Relaxed structures: SiGe

One point defect at a time was put into SiGe: Si vacancy (site 4 of 5); Ge-on-Si antisite (site 4 of 5); Ge vacancy (site 1 of 5). The perfect cell has 30 atoms. Its lattice was held, and the atoms relaxed.

SiGe (Cm), relaxed in PBE (GPAW):
{"group": "Cm", "cell": {"a": 13.164, "b": 3.969, "c": 9.714, "beta": 119.5}, "sites": [["Ge", "2a", 0.0022, 0, 0.0005], ["Ge", "2a", 0.1043, 0.5, 0.4086], ["Ge", "2a", 0.396, 0, 0.8456], ["Ge", "2a", 0.4, 0, 0.5921], ["Ge", "2a", 0.4979, 0.5, 0.253], ["Si", "2a", 0.1039, 0.5, 0.6586], ["Si", "2a", 0.1977, 0, 0.8029], ["Si", "2a", 0.2024, 0, 0.0506], ["Si", "2a", 0.296, 0.5, 0.1958], ["Si", "2a", 0.2998, 0.5, 0.4423]]}

A neutral Si vacancy (site 4 of 5) in SiGe (Cm), 30-atom cell, relaxed in PBE (GPAW):
29
Lattice="-6.5818 -5.9533 -0.0012 -6.5818 5.9533 -0.0012 4.7852 0 -8.4538" pbc="T T T"
Ge -1.664 -1.984 -8.453
Si 0.753 -1.984 -7.999
Si -5.922 -0.014 -8.011
Si 0.66 1.999 -8.01
Si -5.328 -1.984 -6.789
Si 1.233 -0.003 -6.757
Si -5.348 1.987 -6.758
Ge -9.517 -0.026 -6.386
Ge -2.936 2.01 -6.385
Ge -2.925 -1.984 -6.3
Ge -2.264 -4.003 -5.02
Ge -2.264 0.034 -5.02
Ge -2.358 3.969 -4.974
Si -6.484 -1.984 -4.702
Si 0.137 -0.038 -4.645
Si -6.445 2.022 -4.647
Ge -5.867 -3.958 -3.429
Ge -5.867 -0.011 -3.429
Ge -6.02 3.969 -3.194
Si -3.459 -4.01 -2.898
Si -3.459 0.041 -2.898
Si -3.564 3.969 -2.832
Ge -2.792 -1.984 -1.678
Si -9.529 -0.013 -1.635
Si -2.947 1.997 -1.633
Ge -7.111 -4.052 -1.275
Ge -7.111 0.083 -1.275
Ge -6.523 2.271 -0.13
Ge -6.523 5.667 -0.13

A neutral Ge-on-Si antisite (site 4 of 5) in SiGe (Cm), 30-atom cell, relaxed in PBE (GPAW):
30
Lattice="-6.5818 -5.9533 -0.0012 -6.5818 5.9533 -0.0012 4.7852 0 -8.4538" pbc="T T T"
Ge -8.343 0.003 -8.452
Ge -1.761 1.981 -8.451
Ge -1.781 -1.984 -8.441
Si 0.602 -1.984 -7.987
Si -5.952 0.004 -8.025
Si 0.629 1.98 -8.024
Si -5.425 -1.984 -6.801
Si 1.164 0.002 -6.788
Si -5.418 1.982 -6.79
Ge -3.048 -1.984 -6.313
Ge 3.55 -0.007 -6.321
Ge -3.032 1.992 -6.322
Ge -2.383 -3.974 -5.012
Ge -2.383 0.005 -5.012
Ge -2.372 3.969 -5
Si -6.546 -1.984 -4.715
Si 0.026 0.002 -4.712
Si -6.556 1.983 -4.713
Ge -5.937 3.969 -3.458
Ge -5.955 -3.972 -3.449
Ge -5.955 0.003 -3.449
Si -3.59 -4.005 -2.91
Si -3.59 0.036 -2.91
Si -3.574 3.969 -2.89
Ge -3.035 -1.984 -1.668
Si -9.617 -0.008 -1.669
Si -3.036 1.992 -1.667
Ge -7.212 -3.968 -1.304
Ge -7.212 -0.001 -1.304
Ge -7.168 3.969 -1.306

A neutral Ge vacancy (site 1 of 5) in SiGe (Cm), 30-atom cell, relaxed in PBE (GPAW):
29
Lattice="-6.5818 -5.9533 -0.0012 -6.5818 5.9533 -0.0012 4.7852 0 -8.4538" pbc="T T T"
Si 0.612 -1.979 -8.046
Si -5.975 0 -7.966
Si 0.612 1.979 -8.046
Si -5.457 -2.003 -6.779
Si 1.243 0 -6.847
Si -5.457 2.003 -6.779
Ge 3.751 0 -6.668
Ge -3.033 -1.983 -6.312
Ge -3.033 1.983 -6.312
Ge -2.412 -4.043 -5.062
Ge -2.412 4.043 -5.062
Ge -2.353 0 -4.997
Si -6.591 -2.012 -4.685
Si 0.102 0 -4.738
Si -6.591 2.012 -4.685
Ge -5.974 -3.995 -3.379
Ge -5.988 0 -3.45
Ge -5.974 3.995 -3.379
Si -3.576 -3.977 -2.909
Si -3.601 0 -2.886
Si -3.576 3.977 -2.909
Si -3.002 -1.972 -1.673
Si -3.002 1.972 -1.673
Si -9.683 0 -1.644
Ge -7.238 0 -1.278
Ge -7.178 -4.276 -1.164
Ge -7.178 4.276 -1.164
Ge -6.582 -2.081 -0.007
Ge -6.582 2.081 -0.007
